Relaxed structures: AgSbTe2

The crystal structure of AgSbTe2 was changed from P4/mmm to P42/mmc or R-3m. The composition was held, and the atoms and the lattice relaxed within each structure's symmetry.

AgSbTe2 (P4/mmm), unstable to distortion according to a learned potential, relaxed in r2SCAN (VASP):
{"group": "P4/mmm", "cell": {"a": 4.297, "c": 6.108}, "sites": [["Ag", "1c", 0.5, 0.5, 0], ["Sb", "1b", 0, 0, 0.5], ["Te", "1a", 0, 0, 0], ["Te", "1d", 0.5, 0.5, 0.5]]}

AgSbTe2 (P4/mmm), unstable to distortion according to a learned potential, relaxed in PBE (VASP):
{"group": "P4/mmm", "cell": {"a": 4.322, "c": 6.133}, "sites": [["Ag", "1c", 0.5, 0.5, 0], ["Sb", "1b", 0, 0, 0.5], ["Te", "1a", 0, 0, 0], ["Te", "1d", 0.5, 0.5, 0.5]]}

AgSbTe2 (P42/mmc), relaxed in r2SCAN (VASP):
{"group": "P4_2/mmc", "cell": {"a": 6.13, "c": 11.931}, "sites": [["Ag", "2c", 0, 0.5, 0], ["Ag", "2f", 0.5, 0.5, 0.25], ["Sb", "2b", 0.5, 0.5, 0], ["Sb", "2d", 0, 0.5, 0.5], ["Te", "2a", 0, 0, 0], ["Te", "2e", 0, 0, 0.25], ["Te", "4i", 0, 0.5, 0.2463]]}

AgSbTe2 (P42/mmc), relaxed in PBE (VASP):
{"group": "P4_2/mmc", "cell": {"a": 6.166, "c": 11.979}, "sites": [["Ag", "2c", 0, 0.5, 0], ["Ag", "2f", 0.5, 0.5, 0.25], ["Sb", "2b", 0.5, 0.5, 0], ["Sb", "2d", 0, 0.5, 0.5], ["Te", "2a", 0, 0, 0], ["Te", "2e", 0, 0, 0.25], ["Te", "4i", 0, 0.5, 0.2457]]}

AgSbTe2 (R-3m), relaxed in r2SCAN (VASP):
{"group": "R-3m", "cell": {"a": 4.335, "c": 20.874}, "sites": [["Ag", "3b", 0, 0, 0.5], ["Sb", "3a", 0, 0, 0], ["Te", "6c", 0, 0, 0.2463]]}
